Relaxed structures: Fe3Al

In Fe3Al, one Al atom in 8 was replaced by Mn, Sb or Au. All runs used one cell of 32 atoms, in which the atoms and the lattice relaxed.

Mn substituting for Al in Fe3Al (Fm-3m), 1 in 8, spin-polarized, relaxed in r2SCAN:
{"group": "Fm-3m", "cell": {"a": 11.583}, "sites": [["Al", "4a", 0, 0, 0], ["Al", "24d", 0, 0.25, 0.25], ["Fe", "8c", 0.25, 0.25, 0.25], ["Fe", "24e", 0, 0, 0.2464], ["Fe", "32f", 0.1227, 0.1227, 0.3773], ["Fe", "32f", 0.1251, 0.1251, 0.1251], ["Mn", "4b", 0, 0, 0.5]]}

Mn substituting for Al in Fe3Al (Fm-3m), 1 in 8, spin-polarized, relaxed in PBEsol:
{"group": "Fm-3m", "cell": {"a": 11.285}, "sites": [["Al", "4a", 0, 0, 0], ["Al", "24d", 0, 0.25, 0.25], ["Fe", "8c", 0.25, 0.25, 0.25], ["Fe", "24e", 0, 0, 0.2481], ["Fe", "32f", 0.1212, 0.1212, 0.3788], ["Fe", "32f", 0.1251, 0.1251, 0.1251], ["Mn", "4b", 0, 0, 0.5]]}

Sb substituting for Al in Fe3Al (Fm-3m), 1 in 8, spin-polarized, relaxed in r2SCAN:
{"group": "Fm-3m", "cell": {"a": 11.621}, "sites": [["Al", "4a", 0, 0, 0], ["Al", "24d", 0, 0.25, 0.25], ["Fe", "8c", 0.25, 0.25, 0.25], ["Fe", "24e", 0, 0, 0.2489], ["Fe", "32f", 0.1247, 0.1247, 0.1247], ["Fe", "32f", 0.1282, 0.1282, 0.3718], ["Sb", "4b", 0, 0, 0.5]]}

Sb substituting for Al in Fe3Al (Fm-3m), 1 in 8, spin-polarized, relaxed in PBEsol:
{"group": "Fm-3m", "cell": {"a": 11.377}, "sites": [["Al", "4a", 0, 0, 0], ["Al", "24d", 0, 0.25, 0.25], ["Fe", "8c", 0.25, 0.25, 0.25], ["Fe", "24e", 0, 0, 0.2471], ["Fe", "32f", 0.1249, 0.1249, 0.1249], ["Fe", "32f", 0.1277, 0.1277, 0.3723], ["Sb", "4b", 0, 0, 0.5]]}

Au substituting for Al in Fe3Al (Fm-3m), 1 in 8, spin-polarized, relaxed in r2SCAN:
{"group": "Fm-3m", "cell": {"a": 11.632}, "sites": [["Al", "4a", 0, 0, 0], ["Al", "24d", 0, 0.25, 0.25], ["Au", "4b", 0, 0, 0.5], ["Fe", "8c", 0.25, 0.25, 0.25], ["Fe", "24e", 0, 0, 0.2482], ["Fe", "32f", 0.1251, 0.1251, 0.1251], ["Fe", "32f", 0.1274, 0.1274, 0.3726]]}

Au substituting for Al in Fe3Al (Fm-3m), 1 in 8, spin-polarized, relaxed in PBEsol:
{"group": "Fm-3m", "cell": {"a": 11.381}, "sites": [["Al", "4a", 0, 0, 0], ["Al", "24d", 0, 0.25, 0.25], ["Au", "4b", 0, 0, 0.5], ["Fe", "8c", 0.25, 0.25, 0.25], ["Fe", "24e", 0, 0, 0.2493], ["Fe", "32f", 0.1254, 0.1254, 0.1254], ["Fe", "32f", 0.1283, 0.1283, 0.3717]]}
